Computed properties of Nb8C3N5 (P3m1)

Nb8C3N5 was built from Mo8C3N5 (P3m1; itself made from MoN by substitution) by replacing Mo by Nb.

How was it computed?
The geometry is from PBEsol (VASP, 520 eV cutoff) under symmetry constraints. Values from the machine-learned potential PET-MAD-S 1.6 follow a separate relaxation.

Computing times, on virtual CPUs of a shared server
Method | k-points | One run
PBEsol (VASP) | 12×12×1 | 2.8 min on 4 CPUs
PET-MAD-S 1.6 | n/a | under 1 s on 1 CPU
One run is the wall time to compute the 16-atom cell from scratch, at fixed geometry with those k-points, plus any analysis of its bands, orbitals and charges, which differs between methods.

The density of states is a broadened average over interpolated bands, and can be 20% or more from the value at the Fermi level itself. The formation energy's elemental references include diamond-cubic C.

Where are the atoms?
The crystal is trigonal (P3m1). Its primitive cell in POSCAR format:
Nb8C3N5
1.0
0 -2.5743 1.4863
0 2.5743 1.4863
-22.8806 0 0
C N Nb
3 5 8
Direct
0 0 0.3117
0 0 0.4384
0.6667 0.3333 0.5632
0.6667 0.3333 0.1856
0.6667 0.3333 0.0638
0.6667 0.3333 0.6878
0 0 0.814
0 0 0.9359
0.3333 0.6667 0.1247
0.3333 0.6667 0.3752
0.3333 0.6667 0.2502
0.3333 0.6667 0.9999
0.3333 0.6667 0.6248
0.3333 0.6667 0.8749
0.3333 0.6667 0.7499
0.3333 0.6667 0.5002

What does the calculation predict?
Property | Method and value
Formation energy (eV/atom) | PBEsol gives −0.873, PET-MAD-S 1.6 gives −0.889
Volume per atom (Å³) | PBEsol gives 10.94, PET-MAD-S 1.6 gives 11.25
Bulk modulus (GPa) | PET-MAD-S 1.6 gives 253
Density of states within 0.4 eV of E_F (states/eV per atom) | PBEsol gives 0.50

It has no band gap in PBEsol, and the states at the Fermi level are mainly Nb d.

What is known of its stability?
At 0 K, PET-MAD-S 1.6 finds it unstable, with imaginary vibration in a supercell of 64 atoms (down to 128i cm⁻¹).